Relaxed structures from a DFT study of β-Ga2O3 (C2/m) with W on 4.17% of the Ga sites (1.6×10²¹ cm⁻³); periodic array of neutral dopants, site beside 6 O, at the undoped r2SCAN lattice

They can include metastable forms, forms that only their symmetry keeps from distorting, and reference structures, such as a clean host or a free molecule. Many lattices were held, and may come from another functional.

A doped cell (23 Ga, 36 O and 1 W atoms), relaxed in r2SCAN on the undoped crystal's lattice:
60
Lattice="4.7396 4.5596 5.6432 -4.7396 4.5596 -5.6432 -7.5168 4.5596 5.6385" pbc="T T T"
Ga -4.043 4.554 -3.983
O -3.562 4.562 -2.213
Ga -6.831 7.599 -1.672
O -5.827 6.082 -1.386
Ga -3.922 6.079 -1.051
O -2.035 3.04 -0.356
O -8.163 7.599 -0.36
O -2.042 6.073 -0.341
O -4.09 4.549 0.331
O -4.086 7.599 0.346
O -10.249 9.106 0.331
Ga -2.208 1.524 1.04
Ga -2.208 4.555 1.04
Ga -8.311 6.144 1.031
Ga -8.311 9.055 1.031
Ga -2.216 7.599 1.052
O -0.303 1.518 1.377
O -0.303 4.561 1.377
O -6.391 6.095 1.403
O -0.317 7.599 1.385
O -6.391 9.103 1.403
Ga 0.664 3.04 1.694
Ga -5.368 4.597 1.661
Ga 0.696 6.085 1.66
Ga -5.373 7.599 1.697
O -2.578 3.04 2.2
O -2.603 6.072 2.204
O -8.711 7.599 2.215
O -2.603 9.126 2.204
O -8.678 10.546 2.205
O 1.21 3.04 3.44
O -4.945 4.535 3.43
O 1.177 6.077 3.431
O -4.945 10.664 3.43
O -4.91 7.599 3.488
Ga -2.098 6.07 3.968
Ga -8.218 7.599 3.981
Ga -2.098 9.129 3.968
Ga -8.236 10.625 3.995
O -7.243 12.159 4.225
O -1.087 4.557 4.257
O -7.211 6.084 4.271
O -1.115 7.599 4.276
O -7.211 9.115 4.271
Ga 0.817 4.56 4.592
Ga -5.317 6.038 4.576
Ga 0.817 7.599 4.574
Ga -5.317 9.16 4.576
Ga -5.341 12.159 4.607
O 2.698 4.566 5.303
O -3.416 5.963 5.314
O -3.416 9.236 5.314
O 0.65 6.09 5.974
O -5.469 7.599 6.029
O -5.51 10.652 5.975
W -3.569 7.599 6.682
O -1.658 7.599 7
Ga -0.629 6.042 7.304
O -3.938 9.212 7.848
Ga -3.496 9.133 9.638

A doped cell (23 Ga, 36 O and 1 W atoms, net moment 2.8 μB), relaxed in r2SCAN on the undoped crystal's lattice:
60
Lattice="4.7396 4.5596 5.6432 -4.7396 4.5596 -5.6432 -7.5168 4.5596 5.6385" pbc="T T T"
Ga -4.037 4.555 -3.98
O -3.579 4.554 -2.205
Ga -6.835 7.599 -1.672
O -5.828 6.086 -1.386
Ga -3.921 6.082 -1.056
O -2.036 3.04 -0.355
O -8.158 7.599 -0.351
O -2.039 6.082 -0.35
O -4.081 4.566 0.337
O -4.091 7.599 0.341
O -10.236 9.107 0.343
Ga -2.207 1.519 1.038
Ga -2.207 4.56 1.038
Ga -8.324 6.122 1.039
Ga -2.211 7.599 1.043
Ga -8.324 9.077 1.039
O -0.309 1.51 1.382
O -0.309 4.569 1.382
O -6.406 6.081 1.387
O -0.309 7.599 1.382
O -6.406 9.118 1.387
Ga 0.664 3.04 1.667
Ga -5.369 4.586 1.675
Ga 0.702 6.084 1.663
Ga -5.404 7.599 1.668
O -2.578 3.04 2.199
O -2.587 6.078 2.199
O -8.704 7.599 2.21
O -2.587 9.121 2.199
O -8.724 10.539 2.233
O 1.192 3.04 3.426
O -4.929 4.557 3.449
O 1.161 6.085 3.438
O -4.924 7.599 3.445
O -4.929 10.641 3.449
Ga -2.088 6.067 3.962
Ga -8.223 7.599 3.978
Ga -2.088 9.131 3.962
Ga -8.223 10.627 3.994
O -7.233 12.159 4.237
O -1.089 4.553 4.258
O -7.222 6.084 4.267
O -1.12 7.599 4.289
O -7.222 9.114 4.267
Ga 0.819 4.557 4.587
Ga -5.329 6.064 4.578
Ga 0.806 7.599 4.594
Ga -5.329 9.135 4.578
Ga -5.325 12.159 4.596
O 2.701 4.557 5.294
O -3.428 5.999 5.273
O -3.428 9.2 5.273
O 0.659 6.073 5.98
O -5.551 7.599 5.959
O -5.497 10.652 5.986
W -3.584 7.599 6.664
O -1.579 7.599 7.077
Ga -0.629 6.053 7.318
O -3.984 9.219 7.876
Ga -3.483 9.131 9.637
